Relaxed structures: LaTaO4

The amount of Te in LaTaO4 was varied, by putting it in place of one Ta atom in cells of 48 and 24 atoms. In each cell the atoms and the lattice relaxed.

Te substituting for Ta in LaTaO4 (Cmc21), 12.5% Te, spin-polarized, relaxed in HSE06:
48
Lattice="5.8753 -7.5712 -0.0043 1.9397 7.5593 5.604 -1.9357 -7.55 5.5898" pbc="T T T"
O 4.061 -4.596 1.353
O 1.79 -2.557 1.567
O 1.549 0.338 1.994
O 4.272 -7.148 2.114
O 3.863 -1.231 2.509
La 1.977 -4.748 2.723
Ta 3.978 -8.833 3.031
La 5.818 -5.209 2.992
Ta 1.985 -1.253 3.03
O 0.01 -1.358 3.492
O 5.712 -2.971 4.101
O 3.772 -10.52 4.194
O 2.134 -2.839 4.215
O 3.748 -5.184 4.278
O 0.143 -5.005 4.356
O 2.077 2.556 4.365
O 0.377 -7.88 4.781
O 2.363 -0.309 4.762
O 3.552 -7.962 4.853
O 5.535 -0.503 5.113
O 5.874 -6.345 5.401
O 3.925 -13.87 5.454
La 0.014 -2.803 5.521
La 1.936 4.755 5.557
La 2.017 -9.943 5.805
Ta -0.021 -6.287 5.826
Ta 3.87 -6.293 5.801
La 3.968 -2.43 5.829
Ta 1.921 1.264 5.827
Ta 5.807 1.263 5.844
O 1.955 -6.202 6.271
O 3.886 1.38 6.295
O 4.05 -4.595 6.944
O -0.146 -4.694 7.007
O 1.778 2.845 7.016
O 4.155 -9.867 7.069
O 6.047 -2.427 7.143
O 1.837 -2.544 7.16
O 4.382 -7.106 7.606
O 1.582 0.31 7.57
O 3.919 -1.228 8.249
La 1.959 -4.746 8.316
Te 3.994 -8.811 8.623
La 5.809 -5.101 8.594
Ta 2.006 -1.255 8.627
O 0.026 -1.388 9.091
O 3.709 -5.304 9.837
O 2.131 -2.853 9.814

Te substituting for Ta in LaTaO4 (Cmc21), 12.5% Te, spin-polarized, relaxed in PBEsol:
48
Lattice="5.8646 -7.5315 0.004 1.9403 7.5166 5.5634 -1.9362 -7.5196 5.5658" pbc="T T T"
O 4.058 -4.562 1.366
O 1.8 -2.565 1.552
O 1.525 0.345 1.992
O 4.28 -7.106 2.101
O 3.857 -1.198 2.477
La 1.974 -4.738 2.713
Ta 3.959 -8.797 3.017
La 5.816 -5.186 2.989
Ta 1.973 -1.257 3.016
O 0.01 -1.352 3.474
O 5.702 -2.989 4.11
O 3.771 -10.481 4.178
O 2.122 -2.85 4.198
O 3.746 -5.137 4.253
O 0.136 -4.978 4.326
O 2.077 2.546 4.332
O 0.409 -7.866 4.779
O 3.524 -7.931 4.837
O 2.375 -0.336 4.754
O 5.492 -0.491 5.038
O 3.914 -13.828 5.409
O 5.862 -6.331 5.366
La 0.011 -2.795 5.488
La 1.941 4.717 5.515
La 2.01 -9.905 5.771
Ta -0.017 -6.263 5.801
Ta 3.871 -6.26 5.776
La 3.953 -2.433 5.795
Ta 1.926 1.25 5.799
Ta 5.816 1.274 5.809
O 1.948 -6.17 6.243
O 3.886 1.365 6.261
O 4.039 -4.56 6.92
O 4.134 -9.85 7.014
O -0.148 -4.667 6.982
O 1.785 2.838 6.986
O 1.83 -2.553 7.11
O 6.032 -2.43 7.079
O 1.558 0.317 7.544
O 4.369 -7.037 7.6
O 3.915 -1.222 8.182
La 1.959 -4.742 8.27
La 5.805 -5.091 8.549
Te 3.966 -8.774 8.593
Ta 1.995 -1.265 8.581
O 0.041 -1.39 9.067
O 3.716 -5.225 9.794
O 2.125 -2.869 9.765

Te substituting for Ta in LaTaO4 (Cmc21), 12.5% Te, spin-polarized, relaxed in r2SCAN:
48
Lattice="5.8905 -7.5329 -0.0037 1.9516 7.526 5.6244 -1.9469 -7.517 5.6103" pbc="T T T"
O 4.066 -4.564 1.359
O 1.8 -2.544 1.57
O 1.561 0.354 2.014
O 4.269 -7.105 2.127
O 3.873 -1.205 2.526
La 1.979 -4.76 2.736
Ta 3.982 -8.796 3.041
La 5.841 -5.178 2.989
Ta 1.99 -1.251 3.038
O 0.007 -1.346 3.488
O 5.732 -2.969 4.121
O 3.782 -10.477 4.218
O 2.129 -2.842 4.223
O 3.77 -5.136 4.299
O 0.134 -4.981 4.366
O 2.08 2.549 4.379
O 0.362 -7.86 4.813
O 2.363 -0.325 4.793
O 3.565 -7.929 4.874
O 5.585 -0.517 5.15
O 5.891 -6.323 5.433
O 3.932 -13.811 5.496
La 0.013 -2.755 5.548
La 1.945 4.772 5.583
La 2.011 -9.889 5.817
Ta -0.027 -6.252 5.843
Ta 3.881 -6.257 5.819
La 3.972 -2.425 5.832
Ta 1.925 1.264 5.844
Ta 5.833 1.268 5.865
O 1.959 -6.178 6.279
O 3.904 1.368 6.299
O -0.14 -4.655 7.026
O 4.052 -4.565 6.972
O 1.799 2.851 7.033
O 4.146 -9.839 7.101
O 1.848 -2.529 7.181
O 6.049 -2.44 7.182
O 4.391 -7.066 7.633
O 1.597 0.33 7.613
O 3.931 -1.207 8.297
La 1.959 -4.755 8.352
La 5.834 -5.068 8.608
Te 3.998 -8.769 8.656
Ta 2.015 -1.252 8.654
O 0.029 -1.385 9.108
O 2.133 -2.855 9.844
O 3.734 -5.272 9.872

Te substituting for Ta in LaTaO4 (Cmc21), 12.5% Te, spin-polarized, relaxed in r2SCANh:
48
Lattice="5.8775 -7.5176 -0.0054 1.9491 7.5134 5.6191 -1.9445 -7.5019 5.6018" pbc="T T T"
O 4.054 -4.556 1.353
O 1.794 -2.531 1.566
O 1.559 0.358 2.014
O 4.26 -7.089 2.127
O 3.866 -1.204 2.527
La 1.973 -4.752 2.732
Ta 3.97 -8.778 3.037
La 5.828 -5.165 2.981
Ta 1.985 -1.247 3.033
O 0.006 -1.343 3.482
O 5.718 -2.954 4.108
O 3.773 -10.453 4.212
O 2.123 -2.834 4.215
O 3.761 -5.126 4.294
O 0.134 -4.974 4.361
O 2.076 2.549 4.377
O 0.351 -7.842 4.803
O 2.357 -0.322 4.787
O 3.556 -7.913 4.866
O 5.589 -0.52 5.158
O 5.879 -6.306 5.419
O 3.923 -13.776 5.491
La 0.013 -2.744 5.543
La 1.939 4.766 5.576
La 2.005 -9.867 5.81
Ta -0.028 -6.238 5.835
Ta 3.873 -6.243 5.811
La 3.963 -2.419 5.82
Ta 1.921 1.264 5.837
Ta 5.821 1.263 5.859
O 1.954 -6.168 6.272
O 3.896 1.367 6.289
O -0.138 -4.642 7.014
O 4.042 -4.559 6.961
O 1.796 2.847 7.023
O 4.137 -9.814 7.095
O 1.847 -2.519 7.172
O 6.033 -2.435 7.18
O 4.391 -7.062 7.614
O 1.595 0.332 7.603
La 1.952 -4.742 8.341
O 3.922 -1.201 8.289
Te 3.991 -8.751 8.641
La 5.821 -5.052 8.595
Ta 2.011 -1.247 8.643
O 0.024 -1.388 9.087
O 2.128 -2.845 9.83
O 3.726 -5.273 9.857

Te substituting for Ta in LaTaO4 (Cmc21), 25% Te, spin-polarized, relaxed in HSE06:
24
Lattice="-3.9124 -0.0604 -5.6762 3.9393 -0.0597 -5.6953 -1.9635 -7.3158 -0.0743" pbc="T T T"
O -1.934 -6.195 -10.777
La -1.924 -4.785 -8.518
Ta -1.912 -1.282 -8.272
O -0.038 -0.947 -8.051
O 0.169 -5.375 -7.293
O 1.717 -2.945 -7.179
O -4.012 -4.913 -7.064
O -1.738 -2.926 -7.038
O -2.257 -0.466 -6.449
O 2.159 -0.648 -6.118
La -3.934 -2.585 -5.772
O -1.938 -6.03 -5.749
Ta -3.977 -6.115 -5.555
Ta 0.014 -6.109 -5.587
La 0.022 -2.207 -5.491
O 0.017 -4.412 -4.517
O -3.921 -4.523 -4.367
O -2.11 -2.406 -4.103
O 2.097 -2.471 -4.042
O -3.362 -7.086 -3.904
O -0.352 -6.936 -3.64
La -1.935 -4.846 -3.059
Te -1.932 -1.271 -2.571
O -0.008 -1.757 -2.531

Te substituting for Ta in LaTaO4 (Cmc21), 25% Te, spin-polarized, relaxed in PBEsol:
24
Lattice="-3.9024 -0.0547 -5.6335 3.9312 -0.0693 -5.6537 -1.9447 -7.263 -0.0764" pbc="T T T"
O -1.922 -6.158 -10.673
La -1.9 -4.786 -8.431
Ta -1.902 -1.289 -8.203
O -0.033 -0.83 -7.997
O 0.183 -5.363 -7.271
O 1.673 -2.963 -7.098
O -3.992 -4.844 -7.022
O -1.685 -2.91 -6.977
O -2.298 -0.475 -6.39
O 2.173 -0.66 -6.095
O -1.926 -5.98 -5.755
La -3.922 -2.578 -5.74
Ta -3.952 -6.067 -5.514
Ta 0.035 -6.055 -5.538
La 0.027 -2.151 -5.389
O 0.032 -4.364 -4.481
O -3.912 -4.487 -4.319
O -2.116 -2.423 -4.095
O 2.126 -2.474 -4.026
O -3.284 -7.034 -3.886
O -0.374 -6.896 -3.639
La -1.92 -4.801 -3.04
O 0.012 -1.783 -2.546
Te -1.948 -1.259 -2.536

Te substituting for Ta in LaTaO4 (Cmc21), 25% Te, spin-polarized, relaxed in r2SCAN:
24
Lattice="-3.9174 -0.0603 -5.6949 3.9438 -0.0633 -5.7137 -1.9624 -7.2806 -0.0772" pbc="T T T"
O -1.935 -6.18 -10.793
La -1.923 -4.804 -8.515
Ta -1.903 -1.283 -8.298
O -0.038 -0.861 -8.082
O 0.187 -5.388 -7.335
O 1.683 -2.932 -7.199
O -4.021 -4.872 -7.083
O -1.705 -2.913 -7.057
O -2.299 -0.466 -6.481
O 2.172 -0.657 -6.118
O -1.937 -6.004 -5.813
La -3.94 -2.567 -5.79
Ta -3.993 -6.086 -5.575
Ta 0.013 -6.071 -5.606
La 0.018 -2.137 -5.468
O 0.021 -4.378 -4.546
O -3.925 -4.514 -4.371
O -2.137 -2.403 -4.11
O -3.305 -7.094 -3.975
O 2.118 -2.467 -4.048
O -0.371 -6.903 -3.663
La -1.93 -4.819 -3.072
O -0.006 -1.793 -2.556
Te -1.934 -1.259 -2.576
